Relaxed structures: WMo2ReS8

Sheets with different numbers of (100) layers were taken from layered WMo2ReS8, stacked as in the bulk. Indices refer to the conventional cell of the ordered crystal (Pm). Each sheet stands free in vacuum, and its atoms and in-plane lattice relaxed.

WMo2ReS8 (Pm), relaxed in PBE+D3(BJ) (GPAW):
{"group": "Pm", "cell": {"a": 6.271, "b": 3.139, "c": 10.834, "beta": 106.63}, "sites": [["Mo", "1a", 0.001, 0, 0.5006], ["Mo", "1b", 0.0002, 0.5, 0.7525], ["Re", "1a", 0.001, 0, 0.9994], ["S", "1a", 0.2639, 0, 0.3763], ["S", "1a", 0.264, 0, 0.8785], ["S", "1a", 0.7367, 0, 0.7914], ["S", "1a", 0.7378, 0, 0.2889], ["S", "1b", 0.2626, 0.5, 0.6284], ["S", "1b", 0.2646, 0.5, 0.1244], ["S", "1b", 0.7364, 0.5, 0.0375], ["S", "1b", 0.7386, 0.5, 0.5414], ["W", "1b", 0.0011, 0.5, 0.2488]]}

A sheet of WMo2ReS8 (Pm), 1 layer, relaxed in PBE+D3(BJ) (GPAW):
12
Lattice="10.8699 0 0 0 3.1625 0 0 0 16.1754" pbc="T T F"
S 3.607 0 6.513
S 9.076 0 6.518
S 0.883 1.581 6.502
S 6.355 1.581 6.521
Re 0.008 0 8.086
Mo 5.434 0 8.086
W 2.697 1.581 8.087
Mo 8.181 1.581 8.086
S 3.607 0 9.66
S 9.076 0 9.655
S 0.883 1.581 9.671
S 6.355 1.581 9.652

A sheet of WMo2ReS8 (Pm), 2 layers, relaxed in PBE+D3(BJ) (GPAW):
24
Lattice="10.8338 0 0 0 3.1417 0 0 0 22.189" pbc="T T F"
S 3.597 0 6.498
S 9.05 0 6.503
S 0.877 1.571 6.488
S 6.332 1.571 6.503
Re 0.008 0 8.076
Mo 5.422 0 8.077
W 2.684 1.571 8.081
Mo 8.147 1.571 8.078
S 3.598 0 9.662
S 9.049 0 9.66
S 0.881 1.571 9.686
S 6.333 1.571 9.656
S 0.004 0 12.519
S 5.398 0 12.524
S 2.666 1.571 12.514
S 8.135 1.571 12.532
Re 1.782 0 14.109
Mo 7.217 0 14.106
W 4.489 1.571 14.103
Mo 9.952 1.571 14.112
S 0.007 0 15.695
S 5.395 0 15.685
S 2.672 1.571 15.688
S 8.13 1.571 15.681
